Relaxed structures: NbPt3

In NbPt3, a fraction x of the Pt atoms was replaced by Pd. Every composition used one cell of 16 atoms with 12 of these sites, and the atoms and the lattice relaxed.

NbPt3 (Pmmn), relaxed in BEEF-vdW (VASP):
{"group": "Pmmn", "origin": 2, "cell": {"a": 4.633, "b": 5.627, "c": 4.948}, "sites": [["Nb", "2a", 0.25, 0.25, 0.159], ["Pt", "2b", 0.25, 0.75, 0.1578], ["Pt", "4e", 0.25, 0.5002, 0.6654]]}

Nb4Pd3Pt9 (Cm), relaxed in PBEsol (VASP):
{"group": "Cm", "cell": {"a": 9.727, "b": 9.095, "c": 7.352, "beta": 131.34}, "sites": [["Nb", "2a", 0.0779, 0.5, 0.9999], ["Nb", "2a", 0.0795, 0, 0.0005], ["Nb", "4b", 0.1718, 0.2491, 0.5015], ["Pd", "2a", 0.2052, 0.5, 0.7499], ["Pd", "4b", 0.2941, 0.2502, 0.2494], ["Pt", "2a", 0.2071, 0, 0.7519], ["Pt", "2a", 0.3277, 0.5, 0.4972], ["Pt", "2a", 0.3288, 0, 0.4968], ["Pt", "2a", 0.4575, 0.5, 0.251], ["Pt", "2a", 0.4584, 0, 0.2522], ["Pt", "4b", 0.0425, 0.2498, 0.7499], ["Pt", "4b", 0.4205, 0.251, 0.9995]]}

Nb4Pd3Pt9 (Cm), relaxed in BEEF-vdW (VASP):
{"group": "Cm", "cell": {"a": 9.903, "b": 9.258, "c": 7.476, "beta": 131.4}, "sites": [["Nb", "2a", 0.0763, 0.5, 0.9994], ["Nb", "2a", 0.0792, 0, 0.0003], ["Nb", "4b", 0.1727, 0.2487, 0.5021], ["Pd", "2a", 0.2045, 0.5, 0.7499], ["Pd", "4b", 0.2946, 0.2503, 0.2494], ["Pt", "2a", 0.2069, 0, 0.7518], ["Pt", "2a", 0.3259, 0.5, 0.4972], ["Pt", "2a", 0.3269, 0, 0.4963], ["Pt", "2a", 0.4575, 0.5, 0.2511], ["Pt", "2a", 0.4584, 0, 0.252], ["Pt", "4b", 0.0425, 0.2498, 0.7498], ["Pt", "4b", 0.4224, 0.2513, 0.9996]]}

Nb4Pd7Pt5 (Cm), relaxed in PBEsol (VASP):
{"group": "Cm", "cell": {"a": 9.686, "b": 9.071, "c": 7.33, "beta": 131.33}, "sites": [["Nb", "2a", 0.4191, 0.5, 0.4984], ["Nb", "2a", 0.42, 0, 0.5004], ["Nb", "4b", 0.3288, 0.2511, 0.9992], ["Pd", "2a", 0.1699, 0, 0.0017], ["Pd", "2a", 0.2921, 0, 0.7498], ["Pd", "2a", 0.2932, 0.5, 0.7484], ["Pd", "4b", 0.0828, 0.2499, 0.5019], ["Pd", "4b", 0.2064, 0.2496, 0.2494], ["Pt", "2a", 0.039, 0.5, 0.2491], ["Pt", "2a", 0.0421, 0, 0.2509], ["Pt", "2a", 0.1709, 0.5, 0.0023], ["Pt", "4b", 0.4588, 0.2505, 0.749]]}

Nb4Pd7Pt5 (Cm), relaxed in BEEF-vdW (VASP):
{"group": "Cm", "cell": {"a": 9.863, "b": 9.243, "c": 7.464, "beta": 131.34}, "sites": [["Nb", "2a", 0.4184, 0.5, 0.4974], ["Nb", "2a", 0.4202, 0, 0.5011], ["Nb", "4b", 0.3286, 0.2516, 0.9991], ["Pd", "2a", 0.1707, 0, 0.0017], ["Pd", "2a", 0.2924, 0, 0.7504], ["Pd", "2a", 0.2934, 0.5, 0.7484], ["Pd", "4b", 0.0818, 0.2499, 0.5018], ["Pd", "4b", 0.2063, 0.2496, 0.2495], ["Pt", "2a", 0.0383, 0.5, 0.2489], ["Pt", "2a", 0.0419, 0, 0.2512], ["Pt", "2a", 0.1726, 0.5, 0.0024], ["Pt", "4b", 0.4593, 0.2505, 0.7488]]}

Nb4Pd9Pt3 (Cm), relaxed in PBEsol (VASP):
{"group": "Cm", "cell": {"a": 9.672, "b": 9.064, "c": 7.317, "beta": 131.35}, "sites": [["Nb", "2a", 0.0792, 0, 0.0009], ["Nb", "2a", 0.0823, 0.5, 0.0017], ["Nb", "4b", 0.1695, 0.2517, 0.4977], ["Pd", "2a", 0.2081, 0, 0.749], ["Pd", "2a", 0.3326, 0, 0.5042], ["Pd", "2a", 0.3335, 0.5, 0.5026], ["Pd", "2a", 0.4562, 0, 0.2482], ["Pd", "2a", 0.4579, 0.5, 0.2503], ["Pd", "4b", 0.0425, 0.25, 0.7494], ["Pd", "4b", 0.4179, 0.2489, 0.9995], ["Pt", "2a", 0.2099, 0.5, 0.7503], ["Pt", "4b", 0.2903, 0.2499, 0.2498]]}

Nb4Pd9Pt3 (Cm), relaxed in BEEF-vdW (VASP):
{"group": "Cm", "cell": {"a": 9.854, "b": 9.242, "c": 7.452, "beta": 131.33}, "sites": [["Nb", "2a", 0.079, 0, 0.0017], ["Nb", "2a", 0.0838, 0.5, 0.0027], ["Nb", "4b", 0.1691, 0.2523, 0.4966], ["Pd", "2a", 0.2083, 0, 0.7492], ["Pd", "2a", 0.3319, 0, 0.5049], ["Pd", "2a", 0.3325, 0.5, 0.5026], ["Pd", "2a", 0.4563, 0, 0.2486], ["Pd", "2a", 0.4584, 0.5, 0.2509], ["Pd", "4b", 0.0424, 0.25, 0.7493], ["Pd", "4b", 0.4186, 0.2486, 0.9991], ["Pt", "2a", 0.2107, 0.5, 0.7505], ["Pt", "4b", 0.2894, 0.2498, 0.2494]]}

NbPd3 (Pmmn), relaxed in r2SCAN (VASP):
{"group": "Pmmn", "origin": 2, "cell": {"a": 4.574, "b": 5.499, "c": 4.875}, "sites": [["Nb", "2a", 0.25, 0.25, 0.1553], ["Pd", "2b", 0.25, 0.75, 0.159], ["Pd", "4e", 0.25, 0.0001, 0.6633]]}

NbPd3 (Pmmn), relaxed in PBEsol (VASP):
{"group": "Pmmn", "origin": 2, "cell": {"a": 4.532, "b": 5.461, "c": 4.838}, "sites": [["Nb", "2a", 0.25, 0.25, 0.1565], ["Pd", "2b", 0.25, 0.75, 0.1605], ["Pd", "4e", 0.25, 0.0002, 0.6636]]}

NbPd3 (Pmmn), relaxed in BEEF-vdW (VASP):
{"group": "Pmmn", "origin": 2, "cell": {"a": 4.625, "b": 5.566, "c": 4.939}, "sites": [["Nb", "2a", 0.25, 0.25, 0.1556], ["Pd", "2b", 0.25, 0.75, 0.1579], ["Pd", "4e", 0.25, 0.0001, 0.6635]]}
